Relaxed structures: K2NaTa3O9

In K2NaTa3O9, one Ta atom in 6 (site 1 of 2) was replaced by Nb or Hf. All runs used one cell of 30 atoms, in which the atoms and the lattice relaxed.

K2NaTa3O9 (P-3m1), relaxed in r2SCAN:
{"group": "P-3m1", "cell": {"a": 5.623, "c": 6.882}, "sites": [["K", "2d", "1/3", "2/3", 0.8332], ["Na", "1b", 0, 0, 0.5], ["O", "3f", 0, 0.5, 0.5], ["O", "6i", 0.1659, 0.3318, 0.1685], ["Ta", "1a", 0, 0, 0], ["Ta", "2d", "1/3", "2/3", 0.3342]]}

K2NaTa3O9 (P-3m1), relaxed in r2SCAN+SOC:
{"group": "P-3m1", "cell": {"a": 5.621, "c": 6.88}, "sites": [["K", "2d", "1/3", "2/3", 0.1668], ["Na", "1b", 0, 0, 0.5], ["O", "3f", 0, 0.5, 0.5], ["O", "6i", 0.1659, 0.3318, 0.8315], ["Ta", "1a", 0, 0, 0], ["Ta", "2d", "1/3", "2/3", 0.6658]]}

Nb substituting for Ta (site 1 of 2) in K2NaTa3O9 (P-3m1), 1 in 6, relaxed in r2SCAN (doubtful: the cells may differ in a second way, such as a distortion that only some of them made, so their differences needn't come from the stated change):
30
Lattice="5.6265 0 0 -2.8132 4.8727 0 0 0 13.7877" pbc="T T T"
K 0 3.248 1.137
O 1.396 0.806 1.196
O 4.23 0.806 1.196
O 2.813 3.261 1.196
Ta 2.813 1.624 2.254
Na 0 0 3.343
O 2.813 0.002 3.474
O 1.408 2.436 3.474
O 4.219 2.436 3.474
Nb 0 3.248 4.539
K 2.813 1.624 5.728
O 0 1.619 5.768
O -1.411 4.063 5.768
O 1.411 4.063 5.768
Ta 0 0 6.84
K 0 3.248 8.023
O 1.397 0.806 8.093
O 4.23 0.806 8.093
O 2.813 3.26 8.093
Ta 2.813 1.624 9.154
Na 0 0 10.206
O 2.813 0.001 10.372
O 1.407 2.436 10.372
O 4.219 2.436 10.372
Ta 0 3.248 11.438
K 2.813 1.624 12.621
O 0 1.622 12.662
O -1.408 4.062 12.662
O 1.408 4.062 12.662
Ta 0 0 13.731

Nb substituting for Ta (site 1 of 2) in K2NaTa3O9 (P-3m1), 1 in 6, relaxed in PBEsol:
30
Lattice="5.6187 0 0 -2.8094 4.866 0 0 0 13.7548" pbc="T T T"
K 0 3.244 1.15
O 1.398 0.807 1.16
O 4.221 0.807 1.16
O 2.809 3.251 1.16
Ta 2.809 1.622 2.29
Na 0 0 3.443
O 2.809 0.001 3.441
O 1.405 2.433 3.441
O 4.214 2.433 3.441
Nb 0 3.244 4.573
O 0 1.615 5.723
K 2.809 1.622 5.724
O -1.411 4.058 5.723
O 1.411 4.058 5.723
Ta 0 0 6.873
O 1.399 0.808 8.039
O 4.22 0.808 8.039
K 0 3.244 8.017
O 2.809 3.251 8.039
Ta 2.809 1.622 9.171
Na 0 0 10.305
O 2.809 0 10.319
O -1.405 2.433 10.319
O 1.405 2.433 10.319
Ta 0 3.244 11.452
O 0 1.616 12.6
K 2.809 1.622 12.605
O -1.41 4.058 12.6
O 1.41 4.058 12.6
Ta 0 0 13.748

Nb substituting for Ta (site 1 of 2) in K2NaTa3O9 (P-3m1), 1 in 6, relaxed in HSE06 (doubtful: the cells may differ in a second way, such as a distortion that only some of them made, so their differences needn't come from the stated change):
30
Lattice="5.6187 0 0 -2.8093 4.8659 0 0 0 13.7687" pbc="T T T"
K 0 3.244 1.137
O 1.396 0.806 1.196
O 4.223 0.806 1.196
O 2.809 3.254 1.196
Ta 2.809 1.622 2.256
Na 0 0 3.356
O -1.401 2.435 3.472
O 1.401 2.435 3.472
O 0 4.862 3.472
Nb 0 3.244 4.533
K 2.809 1.622 5.721
O 0 1.616 5.753
O -1.41 4.058 5.753
O 1.41 4.058 5.753
Ta 0 0 6.829
K 0 3.244 8.01
O 1.396 0.806 8.078
O 4.223 0.806 8.078
O 2.809 3.254 8.078
Ta 2.809 1.622 9.142
Na 0 0 10.198
O -1.404 2.433 10.355
O 1.404 2.433 10.355
O 0 4.865 10.355
Ta 0 3.244 11.423
O 0 1.617 12.644
K 2.809 1.622 12.604
O -1.409 4.057 12.644
O 1.409 4.057 12.644
Ta 0 0 13.716

Hf substituting for Ta (site 1 of 2) in K2NaTa3O9 (P-3m1), 1 in 6, relaxed in r2SCAN:
30
Lattice="5.6613 0 0 -2.8306 4.9028 0 0 0 13.8776" pbc="T T T"
O 1.403 0.81 1.119
O 4.258 0.81 1.119
K 0 3.269 1.146
O 2.831 3.282 1.119
Ta 2.831 1.634 2.327
Na 0 0 3.401
O 2.831 0.035 3.411
O 1.446 2.434 3.411
O 4.216 2.434 3.411
Hf 0 3.269 4.62
O 0 1.596 5.845
K 2.831 1.634 5.786
O -1.448 4.105 5.845
O 1.448 4.105 5.845
Ta 0 0 6.922
K 0 3.269 8.111
O 1.412 0.815 8.173
O 4.25 0.815 8.173
O 2.831 3.273 8.173
Ta 2.831 1.634 9.252
Na 0 0 10.372
O -1.414 2.452 10.433
O 1.414 2.452 10.433
O 0 4.902 10.433
Ta 0 3.269 11.554
O 0 1.628 12.694
K 2.831 1.634 12.715
O -1.421 4.089 12.694
O 1.421 4.089 12.694
Ta 0 0 13.874

Hf substituting for Ta (site 1 of 2) in K2NaTa3O9 (P-3m1), 1 in 6, relaxed in PBEsol:
30
Lattice="5.6551 0 0 -2.8275 4.8974 0 0 0 13.8631" pbc="T T T"
O 1.404 0.811 1.116
O 4.251 0.811 1.116
K 0 3.265 1.146
O 2.828 3.276 1.116
Ta 2.828 1.632 2.32
Na 0 0 3.414
O 2.828 0.033 3.407
O 1.442 2.432 3.407
O 4.213 2.432 3.407
Hf 0 3.265 4.616
O 0 1.597 5.837
K 2.828 1.632 5.779
O -1.445 4.099 5.837
O 1.445 4.099 5.837
Ta 0 0 6.921
K 0 3.265 8.101
O 1.409 0.814 8.16
O 4.246 0.814 8.16
O 2.828 3.27 8.16
Ta 2.828 1.632 9.245
Na 0 0 10.367
O 2.828 0 10.42
O -1.413 2.449 10.42
O 1.413 2.449 10.42
Ta 0 3.265 11.544
O 0 1.627 12.681
K 2.828 1.632 12.701
O -1.419 4.084 12.681
O 1.419 4.084 12.681
Ta 0 0 13.858

Hf substituting for Ta (site 1 of 2) in K2NaTa3O9 (P-3m1), 1 in 6, relaxed in r2SCAN+SOC:
30
Lattice="5.6592 0 0 -2.8296 4.901 0 0 0 13.8723" pbc="T T T"
O 1.403 0.81 1.118
O 4.256 0.81 1.118
K 0 3.267 1.145
O 2.83 3.281 1.118
Ta 2.83 1.634 2.327
Na 0 0 3.401
O 2.83 0.035 3.409
O 1.445 2.433 3.409
O 4.214 2.433 3.409
Hf 0 3.267 4.618
O 0 1.596 5.843
K 2.83 1.634 5.783
O -1.448 4.103 5.843
O 1.448 4.103 5.843
Ta 0 0 6.919
K 0 3.267 8.107
O 1.411 0.815 8.17
O 4.248 0.815 8.17
O 2.83 3.272 8.17
Ta 2.83 1.634 9.248
Na 0 0 10.368
O -1.414 2.451 10.429
O 1.414 2.451 10.429
O 0 4.9 10.429
Ta 0 3.267 11.55
O 0 1.628 12.689
K 2.83 1.634 12.71
O -1.42 4.087 12.689
O 1.42 4.087 12.689
Ta 0 0 13.869
